Ca2TiSnO6 (P4/mmm)

Ca2TiSnO6 was modelled from Ca2TiMnO6 (P4/mmm; itself made from SrTiO3 by substitution) by replacing Mn by Sn.

Method
The geometry is from PBEsol (420 eV cutoff) under symmetry constraints. Single-point runs followed with the hybrid HSE03 and r2SCAN. Values from the machine-learned potential PET-OMat-S follow a separate relaxation.

Computing times, on virtual CPUs of a shared Intel Xeon (Granite Rapids) server
Method | k-points | One run
PBEsol | 8×8×4 | 16 s on 1 CPU
r2SCAN | 8×8×4 | 42 s on 1 CPU
HSE03 | 5×5×2 | 2.8 min on 1 CPU
PET-OMat-S | n/a | under 1 s on 1 CPU
One run is the wall time to compute the 10-atom cell from scratch, at fixed geometry with those k-points, plus any analysis of its bands, orbitals and charges, which differs between methods.

A machine-learned potential finds that this structure, once disturbed, distorts and gains at least 127 meV per atom. The HSE03 k-mesh misses a band edge, which was reached by a step of 0.16 eV along the PBEsol bands.

Structure
data_Ca2TiSnO6
_symmetry_space_group_name_H-M 'P4/mmm'
_symmetry_Int_Tables_number 123
_cell_length_a 3.94
_cell_length_b 3.94
_cell_length_c 7.846
_cell_angle_alpha 90
_cell_angle_beta 90
_cell_angle_gamma 90
loop_
_atom_site_label
_atom_site_fract_x
_atom_site_fract_y
_atom_site_fract_z
O1 0 0.5 0
O2 0.5 0.5 0.2408
O3 0 0.5 0.5
Ca1 0 0 0.2357
Ti1 0.5 0.5 0
Sn1 0.5 0.5 0.5

Ti has 6 O at 1.89 to 1.97 Å; Sn has 6 O at 1.97 to 2.03 Å.

Stability
At 0 K, PET-OMat-S finds it unstable, with imaginary vibration at the zone centre (down to 170i cm⁻¹).

Properties
Property | Method and value
Band gap (eV) | PBEsol gives 1.83, HSE03 gives 3.17, r2SCAN gives 2.28
Formation energy (eV/atom) | PBEsol gives −2.659
Volume per atom (Å³) | PBEsol gives 12.18, PET-OMat-S gives 12.63

In PBEsol the gap is indirect; the valence edge is mainly O p; the conduction edge is mainly Ti d.